Relaxed structures: HfTi3N4

In HfTi3N4, every Ti atom was replaced by Zr, Mo or Ru. Each began in the structure of HfTi3N4, and the atoms and the lattice relaxed within its symmetry.

HfTi3N4 (Pm-3m), relaxed in SOGGA (VASP):
{"group": "Pm-3m", "cell": {"a": 4.288}, "sites": [["Hf", "1a", 0, 0, 0], ["N", "1b", 0.5, 0.5, 0.5], ["N", "3d", 0, 0, 0.5], ["Ti", "3c", 0, 0.5, 0.5]]}

HfTi3N4 (Pm-3m), relaxed in r2SCAN+D3(BJ) (our DFT code):
{"group": "Pm-3m", "cell": {"a": 4.308}, "sites": [["Hf", "1a", 0, 0, 0], ["N", "1b", 0.5, 0.5, 0.5], ["N", "3d", 0, 0, 0.5], ["Ti", "3c", 0, 0.5, 0.5]]}

HfZr3N4 (Pm-3m), relaxed in SOGGA (VASP):
{"group": "Pm-3m", "cell": {"a": 4.528}, "sites": [["Hf", "1a", 0, 0, 0], ["N", "1b", 0.5, 0.5, 0.5], ["N", "3d", 0, 0, 0.5], ["Zr", "3c", 0, 0.5, 0.5]]}

HfZr3N4 (Pm-3m), relaxed in r2SCAN+D3(BJ) (our DFT code):
{"group": "Pm-3m", "cell": {"a": 4.555}, "sites": [["Hf", "1a", 0, 0, 0], ["N", "1b", 0.5, 0.5, 0.5], ["N", "3d", 0, 0, 0.5], ["Zr", "3c", 0, 0.5, 0.5]]}

HfMo3N4 (Pm-3m), unstable to distortion according to a learned potential, relaxed in PBEsol (our DFT code):
{"group": "Pm-3m", "cell": {"a": 4.347}, "sites": [["Hf", "1a", 0, 0, 0], ["Mo", "3c", 0, 0.5, 0.5], ["N", "1b", 0.5, 0.5, 0.5], ["N", "3d", 0, 0, 0.5]]}

HfMo3N4 (Pm-3m), unstable to distortion according to a learned potential, relaxed in SOGGA (VASP):
{"group": "Pm-3m", "cell": {"a": 4.332}, "sites": [["Hf", "1a", 0, 0, 0], ["Mo", "3c", 0, 0.5, 0.5], ["N", "1b", 0.5, 0.5, 0.5], ["N", "3d", 0, 0, 0.5]]}

HfMo3N4 (Pm-3m), unstable to distortion according to a learned potential, relaxed in r2SCAN+D3(BJ) (our DFT code):
{"group": "Pm-3m", "cell": {"a": 4.363}, "sites": [["Hf", "1a", 0, 0, 0], ["Mo", "3c", 0, 0.5, 0.5], ["N", "1b", 0.5, 0.5, 0.5], ["N", "3d", 0, 0, 0.5]]}

HfRu3N4 (Pm-3m), spin-polarized, unstable to distortion according to a learned potential, relaxed in PBEsol (our DFT code):
{"group": "Pm-3m", "cell": {"a": 4.328}, "sites": [["Hf", "1a", 0, 0, 0], ["N", "1b", 0.5, 0.5, 0.5], ["N", "3d", 0, 0, 0.5], ["Ru", "3c", 0, 0.5, 0.5]]}

HfRu3N4 (Pm-3m), spin-polarized, unstable to distortion according to a learned potential, relaxed in SOGGA (VASP):
{"group": "Pm-3m", "cell": {"a": 4.311}, "sites": [["Hf", "1a", 0, 0, 0], ["N", "1b", 0.5, 0.5, 0.5], ["N", "3d", 0, 0, 0.5], ["Ru", "3c", 0, 0.5, 0.5]]}

HfRu3N4 (Pm-3m), spin-polarized, unstable to distortion according to a learned potential, relaxed in r2SCAN+D3(BJ) (our DFT code):
{"group": "Pm-3m", "cell": {"a": 4.349}, "sites": [["Hf", "1a", 0, 0, 0], ["N", "1b", 0.5, 0.5, 0.5], ["N", "3d", 0, 0, 0.5], ["Ru", "3c", 0, 0.5, 0.5]]}

HfMo3N4 (Pm-3m), held on the lattice of HfTi3N4, relaxed in r2SCAN (our DFT code):
{"group": "Pm-3m", "cell": {"a": 4.325}, "sites": [["Hf", "1a", 0, 0, 0], ["Mo", "3c", 0, 0.5, 0.5], ["N", "1b", 0.5, 0.5, 0.5], ["N", "3d", 0, 0, 0.5]]}

HfMo3N4 (Pm-3m), held on the lattice of HfTi3N4, relaxed in PBEsol (our DFT code):
{"group": "Pm-3m", "cell": {"a": 4.297}, "sites": [["Hf", "1a", 0, 0, 0], ["Mo", "3c", 0, 0.5, 0.5], ["N", "1b", 0.5, 0.5, 0.5], ["N", "3d", 0, 0, 0.5]]}

HfMo3N4 (Pm-3m), held on the lattice of HfTi3N4, relaxed in SOGGA (VASP):
{"group": "Pm-3m", "cell": {"a": 4.288}, "sites": [["Hf", "1a", 0, 0, 0], ["Mo", "3c", 0, 0.5, 0.5], ["N", "1b", 0.5, 0.5, 0.5], ["N", "3d", 0, 0, 0.5]]}

HfMo3N4 (Pm-3m), held on the lattice of HfTi3N4, relaxed in r2SCAN+D3(BJ) (our DFT code):
{"group": "Pm-3m", "cell": {"a": 4.308}, "sites": [["Hf", "1a", 0, 0, 0], ["Mo", "3c", 0, 0.5, 0.5], ["N", "1b", 0.5, 0.5, 0.5], ["N", "3d", 0, 0, 0.5]]}
